Tetragonal Fe6AlPN2 from first principles

This crystal was built from Fe6AlAsN2 (I-42m; itself made from Mn3GeN by substitution) by replacing As by P.

The geometry is from PBE (VASP, 520 eV cutoff) under symmetry constraints. Values from the machine-learned potential PET-OMat-S and PBEsol (our DFT code) follow a separate relaxation.

Computing times, on virtual CPUs of a shared Intel Xeon (Granite Rapids) server
Method | k-points | One run
PBE (VASP) | 8×8×8 | not given
PBEsol (our DFT code) | 8×8×8 | 2.6 min on 2 CPUs
PET-OMat-S | n/a | under 1 s on 1 CPU
One run is the wall time to compute the 10-atom cell from scratch, at fixed geometry with those k-points, plus any analysis of its bands, orbitals and charges, which differs between methods.

The density of states is a broadened average over interpolated bands, and can be 20% or more from the value at the Fermi level itself. The formation energy's elemental references include orthorhombic P. Bulk Fe6AlPN2 was computed with parallel spins. At its relaxed geometry under PBE, one antiparallel start ends about 30 meV per magnetic atom higher, and no other order was tried.

Property | Method and value
Formation energy (eV/atom) | PBE gives −0.267, PET-OMat-S gives −0.269, PBEsol gives −0.404
Spin moment per atom (μB) | PBE gives 0.48, PBEsol gives 0.43
Volume per atom (Å³) | PBE gives 10.20, PET-OMat-S gives 10.22, PBEsol gives 9.77
Bulk modulus (GPa) | PET-OMat-S gives 163
Density of states at E_F (states/eV per atom) | PBE gives 0.65, PBEsol gives 0.66

It has no band gap in PBE, and the states at the Fermi level are mainly Fe d.

At 0 K, PET-OMat-S finds no imaginary vibration in a supercell of 80 atoms.

The crystal is tetragonal (I-42m). Its primitive cell in extended XYZ format, in Å:
10
Lattice="2.5732 2.5732 3.85 -2.5732 -2.5732 3.85 2.5732 -2.5732 -3.85" pbc="T T T"
N 0 -2.573 1.925
N 2.573 0 1.925
Al 0 0 0
Fe 0.951 0.951 2.106
Fe -0.951 -0.951 2.106
Fe 1.622 -1.622 1.744
Fe 0.951 -0.951 5.594
Fe 2.573 0 0
Fe 0 -2.573 0
P 0 0 3.85